Hexagonal Mg2RhGa from first principles

Mg2RhGa was built from Mg2RhSn (P63/mmc) by replacing Sn by Ga.

Our DFT code relaxed the cell in r2SCAN, with our DFT code's soft PAW datasets, plane waves to 500 eV, Gaussian smearing of 0.1 eV. A copy was also relaxed with the hybrid HSE06 (our DFT code), PBEsol (our DFT code) and the hybrid HSE12+SOC (our DFT code).

Computing times, on virtual CPUs of a shared Intel Xeon server
Method | k-points | One run
r2SCAN (our DFT code) | 9×9×4 | 62 s on 1 CPU
r2SCAN (VASP) | 9×9×4 | not given
PBEsol (our DFT code) | 9×9×4 | 38 s on 1 CPU
r2SCAN+SOC (our DFT code) | 9×9×4 | 1.7 min on 2 CPUs
TM (VASP) | 9×9×4 | not given
HSE06 (our DFT code) | 7×7×3 | 2.3 min on 2 CPUs
HSE12+SOC (our DFT code) | 7×7×3 | 3.3 min on 16 CPUs
One run is the wall time to compute the 8-atom cell from scratch, at fixed geometry with those k-points, plus any analysis of its bands, orbitals and charges, which differs between methods.

HSE06 tends to make a metal's bands too wide and its moments too large, so a GGA is often nearer to measurement. HSE12+SOC tends to make a metal's bands too wide and its moments too large, so a GGA is often nearer to measurement. HSE12 is a refit of the screened hybrid HSE06, with more exact exchange. The density of states is a broadened average over interpolated bands, and can be 20% or more from the value at the Fermi level itself.

Hexagonal, P63/mmc (No. 194), with a = 4.322 Å, c = 8.641 Å
Mg 4f (2/3, 1/3, 0.083)
Rh 2c (1/3, 2/3, 1/4)
Ga 2b (0, 0, 1/4)

Property | Method and value
Formation energy (eV/atom) | r2SCAN gives −0.492, HSE06 gives −0.560, PBEsol gives −0.455
Volume per atom (Å³) | r2SCAN gives 17.47, HSE06 gives 17.45, PBEsol gives 17.28, HSE12+SOC gives 17.39
Bulk modulus (GPa) | PBEsol gives 90
Density of states at E_F (states/eV per atom) | r2SCAN gives 0.55, HSE06 gives 0.46, PBEsol gives 0.57, HSE12+SOC gives 0.43
Shear modulus (GPa) | PBEsol gives 38
Debye temperature from elasticity (K) | PBEsol gives 345
Highest phonon at Γ (cm⁻¹) | HSE06 gives 308, PBEsol gives 308

It has no band gap in r2SCAN. It has none in HSE06 or HSE12+SOC either.

At 0 K, PBEsol finds an imaginary vibration in a supercell of 144 atoms, which may only come from too few k-points, though HSE06 finds no imaginary vibration at the zone centre.